Relaxed structures: SrHfTe6

Biaxial strain was applied to a sheet of SrHfTe6 in its plane. Positive strain is tensile. Only the atoms relaxed in the strained cells.

A sheet of SrHfTe6, relaxed in PBEsol (VASP):
8
Lattice="4.2886 0 0 0 4.2886 0 0 0 22.1648" pbc="T T F"
Te 2.144 0 6.517
Te 0 2.144 6.517
Hf 0 0 8.73
Te 2.144 2.144 9.644
Te 0 0 11.64
Sr 2.144 2.144 12.933
Te 2.144 0 15.643
Te 0 2.144 15.643

A sheet of SrHfTe6, +1% biaxial strain in its plane, relaxed in PBEsol (VASP):
8
Lattice="4.3313 0 0 0 4.3313 0 0 0 22.1648" pbc="T T F"
Te 2.166 0 6.546
Te 0 2.166 6.546
Hf 0 0 8.737
Te 2.166 2.166 9.643
Te 0 0 11.642
Sr 2.166 2.166 12.918
Te 2.166 0 15.617
Te 0 2.166 15.617

A sheet of SrHfTe6, +2% biaxial strain in its plane, relaxed in PBEsol (VASP):
8
Lattice="4.3742 0 0 0 4.3742 0 0 0 22.1648" pbc="T T F"
Te 2.187 0 6.579
Te 0 2.187 6.579
Hf 0 0 8.742
Te 2.187 2.187 9.637
Te 0 0 11.644
Sr 2.187 2.187 12.903
Te 2.187 0 15.591
Te 0 2.187 15.591

A sheet of SrHfTe6, +4% biaxial strain in its plane, relaxed in PBEsol (VASP) (doubtful):
8
Lattice="4.4599 0 0 0 4.4599 0 0 0 22.1648" pbc="T T F"
Te 2.23 0 6.649
Te 0 2.23 6.649
Hf 0 0 8.752
Te 2.23 2.23 9.622
Te 0 0 11.645
Sr 2.23 2.23 12.878
Te 2.23 0 15.536
Te 0 2.23 15.536
